Relaxed structures: Cs2PtBr6

Films of Cs2PtBr6 with (110) faces were cut to different thicknesses. Each has the bulk's composition, and bare surfaces. The in-plane lattice was held at the bulk's, and all atoms relaxed.

The (110) surface of Cs2PtBr6 (Fm-3m), 3.8 Å film, relaxed in PBEsol:
9
Lattice="7.507 0 0 0 10.6166 0 0 0 16.5017" pbc="T T F"
Br 2.022 5.308 6.481
Br 5.485 5.308 6.481
Br 3.754 2.83 8.251
Cs 0 3.016 8.251
Pt 3.754 5.308 8.251
Cs 0 7.6 8.251
Br 3.754 7.787 8.251
Br 2.022 5.308 10.021
Br 5.485 5.308 10.021

The (110) surface of Cs2PtBr6 (Fm-3m), 7.5 Å film, relaxed in PBEsol:
18
Lattice="7.507 0 0 0 10.6166 0 0 0 20.2553" pbc="T T F"
Br 2.013 5.308 6.6
Br 5.494 5.308 6.6
Br 3.754 2.833 8.322
Pt 3.754 5.308 8.342
Br 3.754 7.784 8.322
Cs 0 2.825 8.352
Cs 0 7.792 8.352
Br 1.739 0 10.131
Br 5.768 0 10.131
Br 2.014 5.308 10.124
Br 5.493 5.308 10.124
Pt 0 0 11.914
Br 0 2.475 11.933
Cs 3.754 2.484 11.903
Br 0 8.141 11.933
Cs 3.754 8.133 11.903
Br 1.741 0 13.656
Br 5.766 0 13.656

The (110) surface of Cs2PtBr6 (Fm-3m), 11.3 Å film, relaxed in PBEsol:
27
Lattice="7.507 0 0 0 10.6166 0 0 0 24.0088" pbc="T T F"
Br 2.007 5.308 6.558
Br 5.5 5.308 6.558
Cs 0 2.828 8.346
Br 3.754 2.832 8.297
Pt 3.754 5.308 8.295
Cs 0 7.788 8.346
Br 3.754 7.785 8.297
Br 2.006 5.308 10.067
Br 5.501 5.308 10.067
Br 1.739 0 10.24
Br 5.768 0 10.24
Pt 0 0 12.004
Br 0 2.475 12.004
Cs 3.754 2.651 12.004
Cs 3.754 7.965 12.004
Br 0 8.141 12.004
Br 1.739 0 13.769
Br 5.768 0 13.769
Br 2.006 5.308 13.942
Br 5.501 5.308 13.942
Cs 0 2.828 15.663
Br 3.754 2.832 15.712
Pt 3.754 5.308 15.714
Cs 0 7.788 15.663
Br 3.754 7.785 15.712
Br 2.007 5.308 17.451
Br 5.5 5.308 17.451

The (110) surface of Cs2PtBr6 (Fm-3m), 15.0 Å film, relaxed in PBEsol:
36
Lattice="7.507 0 0 0 10.6166 0 0 0 27.7623" pbc="T T F"
Br 2.009 5.308 6.572
Br 5.498 5.308 6.572
Cs 0 2.825 8.346
Br 3.754 2.832 8.313
Pt 3.754 5.308 8.311
Cs 0 7.791 8.346
Br 3.754 7.784 8.313
Br 2.004 5.308 10.082
Br 5.503 5.308 10.082
Br 1.743 0 10.207
Br 5.764 0 10.207
Pt 0 0 11.968
Br 0 2.476 11.985
Cs 3.754 2.652 12.006
Cs 3.754 7.965 12.006
Br 0 8.141 11.985
Br 1.746 0 13.723
Br 5.762 0 13.723
Br 2.008 5.308 14.039
Br 5.499 5.308 14.039
Cs 0 2.657 15.756
Br 3.754 2.833 15.777
Pt 3.754 5.308 15.794
Br 3.754 7.784 15.777
Cs 0 7.96 15.756
Br 2.01 5.308 17.555
Br 5.497 5.308 17.555
Br 1.749 0 17.68
Br 5.758 0 17.68
Br 0 2.476 19.45
Cs 3.754 2.483 19.417
Br 0 8.14 19.45
Cs 3.754 8.134 19.417
Pt 0 0 19.451
Br 1.744 0 21.19
Br 5.763 0 21.19
